Relaxed structures: RuAl

In RuAl, one Al atom in 16 was replaced by Mn, Pt or Au. All runs used one cell of 32 atoms, in which the atoms and the lattice relaxed.

RuAl (Pm-3m), relaxed in TM (VASP):
{"group": "Pm-3m", "cell": {"a": 2.979}, "sites": [["Al", "1b", 0.5, 0.5, 0.5], ["Ru", "1a", 0, 0, 0]]}

Mn substituting for Al in RuAl (Pm-3m), 1 in 16, spin-polarized, relaxed in r2SCAN (our DFT code):
{"group": "Fm-3m", "cell": {"a": 11.927}, "sites": [["Al", "4b", 0, 0, 0.5], ["Al", "8c", 0.25, 0.25, 0.25], ["Al", "24d", 0, 0.25, 0.25], ["Al", "24e", 0, 0, 0.2502], ["Mn", "4a", 0, 0, 0], ["Ru", "32f", 0.1242, 0.1242, 0.1242], ["Ru", "32f", 0.1254, 0.1254, 0.3746]]}

Mn substituting for Al in RuAl (Pm-3m), 1 in 16, spin-polarized, relaxed in PBEsol (our DFT code):
{"group": "Fm-3m", "cell": {"a": 11.893}, "sites": [["Al", "4b", 0, 0, 0.5], ["Al", "8c", 0.25, 0.25, 0.25], ["Al", "24d", 0, 0.25, 0.25], ["Al", "24e", 0, 0, 0.2501], ["Mn", "4a", 0, 0, 0], ["Ru", "32f", 0.1238, 0.1238, 0.1238], ["Ru", "32f", 0.1255, 0.1255, 0.3745]]}

Mn substituting for Al in RuAl (Pm-3m), 1 in 16, spin-polarized, relaxed in TM (VASP):
{"group": "Fm-3m", "cell": {"a": 11.909}, "sites": [["Al", "4b", 0, 0, 0.5], ["Al", "8c", 0.25, 0.25, 0.25], ["Al", "24d", 0, 0.25, 0.25], ["Al", "24e", 0, 0, 0.2501], ["Mn", "4a", 0, 0, 0], ["Ru", "32f", 0.124, 0.124, 0.124], ["Ru", "32f", 0.1254, 0.1254, 0.3746]]}

Mn substituting for Al in RuAl (Pm-3m), 1 in 16, spin-polarized, relaxed in HSE06 (our DFT code) (doubtful):
{"group": "Fm-3m", "cell": {"a": 11.902}, "sites": [["Al", "4b", 0, 0, 0.5], ["Al", "8c", 0.25, 0.25, 0.25], ["Al", "24d", 0, 0.25, 0.25], ["Al", "24e", 0, 0, 0.2509], ["Mn", "4a", 0, 0, 0], ["Ru", "32f", 0.1242, 0.1242, 0.1242], ["Ru", "32f", 0.1258, 0.1258, 0.3742]]}

Pt substituting for Al in RuAl (Pm-3m), 1 in 16, relaxed in r2SCAN (our DFT code):
{"group": "Fm-3m", "cell": {"a": 11.963}, "sites": [["Al", "4b", 0, 0, 0.5], ["Al", "8c", 0.25, 0.25, 0.25], ["Al", "24d", 0, 0.25, 0.25], ["Al", "24e", 0, 0, 0.2507], ["Pt", "4a", 0, 0, 0], ["Ru", "32f", 0.1256, 0.1256, 0.1256], ["Ru", "32f", 0.1256, 0.1256, 0.3744]]}

Pt substituting for Al in RuAl (Pm-3m), 1 in 16, relaxed in PBEsol (our DFT code):
{"group": "Fm-3m", "cell": {"a": 11.936}, "sites": [["Al", "4b", 0, 0, 0.5], ["Al", "8c", 0.25, 0.25, 0.25], ["Al", "24d", 0, 0.25, 0.25], ["Al", "24e", 0, 0, 0.2504], ["Pt", "4a", 0, 0, 0], ["Ru", "32f", 0.1256, 0.1256, 0.3744], ["Ru", "32f", 0.1257, 0.1257, 0.1257]]}

Pt substituting for Al in RuAl (Pm-3m), 1 in 16, relaxed in TM (VASP):
{"group": "Fm-3m", "cell": {"a": 11.949}, "sites": [["Al", "4b", 0, 0, 0.5], ["Al", "8c", 0.25, 0.25, 0.25], ["Al", "24d", 0, 0.25, 0.25], ["Al", "24e", 0, 0, 0.2503], ["Pt", "4a", 0, 0, 0], ["Ru", "32f", 0.1256, 0.1256, 0.3744], ["Ru", "32f", 0.1257, 0.1257, 0.1257]]}

Pt substituting for Al in RuAl (Pm-3m), 1 in 16, relaxed in HSE06 (our DFT code):
{"group": "Fm-3m", "cell": {"a": 11.919}, "sites": [["Al", "4b", 0, 0, 0.5], ["Al", "8c", 0.25, 0.25, 0.25], ["Al", "24d", 0, 0.25, 0.25], ["Al", "24e", 0, 0, 0.2503], ["Pt", "4a", 0, 0, 0], ["Ru", "32f", 0.1253, 0.1253, 0.1253], ["Ru", "32f", 0.1258, 0.1258, 0.3742]]}

Au substituting for Al in RuAl (Pm-3m), 1 in 16, relaxed in r2SCAN (our DFT code):
{"group": "Fm-3m", "cell": {"a": 11.978}, "sites": [["Al", "4b", 0, 0, 0.5], ["Al", "8c", 0.25, 0.25, 0.25], ["Al", "24d", 0, 0.25, 0.25], ["Al", "24e", 0, 0, 0.2524], ["Au", "4a", 0, 0, 0], ["Ru", "32f", 0.1257, 0.1257, 0.3743], ["Ru", "32f", 0.1261, 0.1261, 0.1261]]}

Au substituting for Al in RuAl (Pm-3m), 1 in 16, relaxed in PBEsol (our DFT code):
{"group": "Fm-3m", "cell": {"a": 11.95}, "sites": [["Al", "4b", 0, 0, 0.5], ["Al", "8c", 0.25, 0.25, 0.25], ["Al", "24d", 0, 0.25, 0.25], ["Al", "24e", 0, 0, 0.2519], ["Au", "4a", 0, 0, 0], ["Ru", "32f", 0.1257, 0.1257, 0.3743], ["Ru", "32f", 0.1261, 0.1261, 0.1261]]}

Au substituting for Al in RuAl (Pm-3m), 1 in 16, relaxed in LDA (Quantum ESPRESSO):
{"group": "Fm-3m", "cell": {"a": 11.865}, "sites": [["Al", "4b", 0, 0, 0.5], ["Al", "8c", 0.25, 0.25, 0.25], ["Al", "24d", 0, 0.25, 0.25], ["Al", "24e", 0, 0, 0.2517], ["Au", "4a", 0, 0, 0], ["Ru", "32f", 0.1256, 0.1256, 0.3744], ["Ru", "32f", 0.1262, 0.1262, 0.1262]]}

Au substituting for Al in RuAl (Pm-3m), 1 in 16, relaxed in TM (VASP):
{"group": "Fm-3m", "cell": {"a": 11.963}, "sites": [["Al", "4b", 0, 0, 0.5], ["Al", "8c", 0.25, 0.25, 0.25], ["Al", "24d", 0, 0.25, 0.25], ["Al", "24e", 0, 0, 0.2519], ["Au", "4a", 0, 0, 0], ["Ru", "32f", 0.1256, 0.1256, 0.3744], ["Ru", "32f", 0.1261, 0.1261, 0.1261]]}

Au substituting for Al in RuAl (Pm-3m), 1 in 16, relaxed in HSE06 (our DFT code):
{"group": "Fm-3m", "cell": {"a": 11.933}, "sites": [["Al", "4b", 0, 0, 0.5], ["Al", "8c", 0.25, 0.25, 0.25], ["Al", "24d", 0, 0.25, 0.25], ["Al", "24e", 0, 0, 0.2523], ["Au", "4a", 0, 0, 0], ["Ru", "32f", 0.1256, 0.1256, 0.1256], ["Ru", "32f", 0.1259, 0.1259, 0.3741]]}

Au substituting for Al in RuAl (Pm-3m), 1 in 16, relaxed in optB88-vdW (CP2K):
{"group": "Fm-3m", "cell": {"a": 12.093}, "sites": [["Al", "4b", 0, 0, 0.5], ["Al", "8c", 0.25, 0.25, 0.25], ["Al", "24d", 0, 0.25, 0.25], ["Al", "24e", 0, 0, 0.2519], ["Au", "4a", 0, 0, 0], ["Ru", "32f", 0.1256, 0.1256, 0.3744], ["Ru", "32f", 0.1264, 0.1264, 0.1264]]}
